Crystal record: Cu2TeS2Se2 (Fmm2)

This crystal was modelled from Cu2WS2Se2 (Fmm2; itself made from Cu2WS4 by substitution) by replacing W by Te.

How was it computed?
We optimised the atoms and lattice with plane-wave PBE+D3(BJ) in VASP, keeping the symmetry. For comparison we relaxed it with the machine-learned potential PET-OMat-S+D3(BJ) and LDA (GPAW).

Computing times, on virtual CPUs of a shared server
Method | k-points | One run
PBE+D3(BJ) (VASP) | 5×5×5 | not given
LDA (GPAW) | 5×5×5 | 69 s on 2 CPUs
rSCAN (GPAW) | 5×5×5 | 4.8 min on 2 CPUs
PET-OMat-S+D3(BJ) | n/a | under 1 s on 1 CPU
One run is the wall time to compute the 7-atom cell from scratch, at fixed geometry with those k-points, plus any analysis of its bands, orbitals and charges, which differs between methods.

The formation energy's elemental references include the S8 molecule.

What does the calculation predict?
Property | PBE+D3(BJ) | PET-OMat-S+D3(BJ) | LDA
Formation energy (eV/atom) | 0.117 | 0.114 | 0.073
Volume per atom (Å³) | 22.74 | 21.69 | 21.89
Bulk modulus (GPa) | n/a | 28 | n/a
Highest TO phonon at Γ (cm⁻¹) | 328 | 332 | n/a

It has no band gap in PBE+D3(BJ).

What is known of its stability?
At 0 K, PBE+D3(BJ) finds no imaginary vibration at the zone centre. In PBE+D3(BJ) it is unstable against its elements.

Where are the atoms?
The crystal is orthorhombic (Fmm2). Its primitive cell in POSCAR format:
Cu2TeS2Se2
1.0
3.8763 -5.3997 0
0 -5.3997 -3.8024
3.8763 0 -3.8024
S Cu Se Te
2 2 2 1
Direct
0.8833 0.3807 0.6193
0.3807 0.8833 0.1167
0.0033 0.0033 0.4967
0.5033 0.5033 0.9967
0.5236 0.2072 0.4764
0.2072 0.5236 0.7928
0.9986 0.9986 0.0014

Cu has 2 S at 2.35, 2 Se at 2.54 and 2 Te at 2.72 Å.